Computed properties of Au2P3TeI2 (Pm)

This crystal was derived from AuTe2I (Pmma) by replacing 75% of the Te by P in an ordered pattern.

We optimised the atoms and lattice with plane-wave PBEsol in VASP, keeping the symmetry. For comparison we relaxed it with the machine-learned potential PET-OMat-S.

Computing times, on virtual CPUs of a shared server
Method | k-points | One run
PBEsol (VASP) | 3×9×8 | 2.9 min on 1 CPU
PET-OMat-S | n/a | under 1 s on 1 CPU
One run is the wall time to compute the 8-atom cell from scratch, at fixed geometry with those k-points, plus any analysis of its bands, orbitals and charges, which differs between methods.

A machine-learned potential finds that this structure, once disturbed, distorts and gains at least 95 meV per atom. The density of states is a broadened average over interpolated bands, and can be 20% or more from the value at the Fermi level itself. The formation energy's elemental references include the I2 molecule and orthorhombic P.

Property | Method and value
Formation energy (eV/atom) | PBEsol gives 0.010, PET-OMat-S gives 0.041
Volume per atom (Å³) | PBEsol gives 25.12, PET-OMat-S gives 27.13
Density of states within 0.4 eV of E_F (states/eV per atom) | PBEsol gives 0.50

It has no band gap in PBEsol, and the states at the Fermi level are mainly I p and P p.

At 0 K, PET-OMat-S finds it unstable, with imaginary vibration at the zone centre (down to 49i cm⁻¹).

The crystal is monoclinic (Pm). Its primitive cell in fractional coordinates:
a, b, c = 12.428, 3.78, 4.297 Å; α, β, γ = 90°, 95.4°, 90°
Te 0.5729 0.5 0.2414
P 0.4146 0.5 0.834
P 0.9471 0.5 0.136
P 0.0642 0.5 0.8023
I 0.2485 0 0.1404
I 0.7663 0 0.8118
Au 0.4803 0 0.565
Au 0.0062 0 0.4691